Relaxed structures: Co2In3

In Co2In3, one Co atom in 12 was replaced by Fe, Ni or Zn. All runs used one cell of 30 atoms, in which the atoms and the lattice relaxed.

Fe substituting for Co in Co2In3 (P-3m1), 1 in 12, spin-polarized, relaxed in r2SCAN (doubtful: the cells may differ in a second way, such as a distortion that only some of them made, so their differences needn't come from the stated change):
{"group": "P31m", "cell": {"a": 7.659, "c": 10.722}, "sites": [["Co", "1a", 0, 0, 0.5422], ["Co", "2b", "1/3", "2/3", 0.0711], ["Co", "2b", "1/3", "2/3", 0.5705], ["Co", "3c", 0, 0.3074, 0.9372], ["Co", "3c", 0, 0.3131, 0.4364], ["Fe", "1a", 0, 0, 0.042], ["In", "1a", 0, 0, 0.3038], ["In", "1a", 0, 0, 0.7997], ["In", "2b", "1/3", "2/3", 0.3262], ["In", "2b", "1/3", "2/3", 0.8254], ["In", "3c", 0, 0.3396, 0.1807], ["In", "3c", 0, 0.342, 0.6822], ["In", "3c", 0, 0.6502, 0.0002], ["In", "3c", 0, 0.6537, 0.5052]]}

Fe substituting for Co in Co2In3 (P-3m1), 1 in 12, spin-polarized, relaxed in PBEsol:
{"group": "P31m", "cell": {"a": 7.525, "c": 10.546}, "sites": [["Co", "1a", 0, 0, 0.5618], ["Co", "2b", "1/3", "2/3", 0.0703], ["Co", "2b", "1/3", "2/3", 0.5695], ["Co", "3c", 0, 0.3156, 0.9361], ["Co", "3c", 0, 0.3302, 0.4334], ["Fe", "1a", 0, 0, 0.0529], ["In", "1a", 0, 0, 0.3178], ["In", "1a", 0, 0, 0.8094], ["In", "2b", "1/3", "2/3", 0.3242], ["In", "2b", "1/3", "2/3", 0.8236], ["In", "3c", 0, 0.3368, 0.6785], ["In", "3c", 0, 0.3373, 0.1809], ["In", "3c", 0, 0.6545, 0.9985], ["In", "3c", 0, 0.665, 0.5002]]}

Ni substituting for Co in Co2In3 (P-3m1), 1 in 12, spin-polarized, relaxed in r2SCAN (doubtful: the cells may differ in a second way, such as a distortion that only some of them made, so their differences needn't come from the stated change):
{"group": "P31m", "cell": {"a": 7.629, "c": 10.692}, "sites": [["Co", "1a", 0, 0, 0.5717], ["Co", "2b", "1/3", "2/3", 0.0607], ["Co", "2b", "1/3", "2/3", 0.5561], ["Co", "3c", 0, 0.3422, 0.9357], ["Co", "3c", 0, 0.3443, 0.436], ["In", "1a", 0, 0, 0.3268], ["In", "1a", 0, 0, 0.8273], ["In", "2b", "1/3", "2/3", 0.3148], ["In", "2b", "1/3", "2/3", 0.8157], ["In", "3c", 0, 0.3251, 0.6838], ["In", "3c", 0, 0.3316, 0.1779], ["In", "3c", 0, 0.6721, 0.9971], ["In", "3c", 0, 0.6767, 0.5046], ["Ni", "1a", 0, 0, 0.0744]]}

Ni substituting for Co in Co2In3 (P-3m1), 1 in 12, spin-polarized, relaxed in PBEsol:
{"group": "P31m", "cell": {"a": 7.501, "c": 10.536}, "sites": [["Co", "1a", 0, 0, 0.5675], ["Co", "2b", "1/3", "2/3", 0.0676], ["Co", "2b", "1/3", "2/3", 0.5675], ["Co", "3c", 0, 0.3326, 0.9319], ["Co", "3c", 0, 0.3329, 0.4327], ["In", "1a", 0, 0, 0.3226], ["In", "1a", 0, 0, 0.8222], ["In", "2b", "1/3", "2/3", 0.3218], ["In", "2b", "1/3", "2/3", 0.8218], ["In", "3c", 0, 0.3329, 0.6785], ["In", "3c", 0, 0.3361, 0.1781], ["In", "3c", 0, 0.6663, 0.9988], ["In", "3c", 0, 0.6664, 0.5002], ["Ni", "1a", 0, 0, 0.07]]}

Zn substituting for Co in Co2In3 (P-3m1), 1 in 12, spin-polarized, relaxed in r2SCAN (doubtful: the cells may differ in a second way, such as a distortion that only some of them made, so their differences needn't come from the stated change):
{"group": "P31m", "cell": {"a": 7.669, "c": 10.728}, "sites": [["Co", "1a", 0, 0, 0.5461], ["Co", "2b", "1/3", "2/3", 0.0697], ["Co", "2b", "1/3", "2/3", 0.5705], ["Co", "3c", 0, 0.3103, 0.9351], ["Co", "3c", 0, 0.3114, 0.4354], ["In", "1a", 0, 0, 0.3097], ["In", "1a", 0, 0, 0.8034], ["In", "2b", "1/3", "2/3", 0.328], ["In", "2b", "1/3", "2/3", 0.8228], ["In", "3c", 0, 0.3402, 0.6815], ["In", "3c", 0, 0.3473, 0.1806], ["In", "3c", 0, 0.6488, 0.994], ["In", "3c", 0, 0.6533, 0.5078], ["Zn", "1a", 0, 0, 0.0558]]}

Zn substituting for Co in Co2In3 (P-3m1), 1 in 12, spin-polarized, relaxed in PBEsol:
{"group": "P31m", "cell": {"a": 7.538, "c": 10.567}, "sites": [["Co", "1a", 0, 0, 0.5646], ["Co", "2b", "1/3", "2/3", 0.0694], ["Co", "2b", "1/3", "2/3", 0.57], ["Co", "3c", 0, 0.3166, 0.9343], ["Co", "3c", 0, 0.3309, 0.4331], ["In", "1a", 0, 0, 0.3238], ["In", "1a", 0, 0, 0.8114], ["In", "2b", "1/3", "2/3", 0.3256], ["In", "2b", "1/3", "2/3", 0.8225], ["In", "3c", 0, 0.3352, 0.6783], ["In", "3c", 0, 0.3473, 0.1807], ["In", "3c", 0, 0.6527, 0.9926], ["In", "3c", 0, 0.6653, 0.5013], ["Zn", "1a", 0, 0, 0.0643]]}
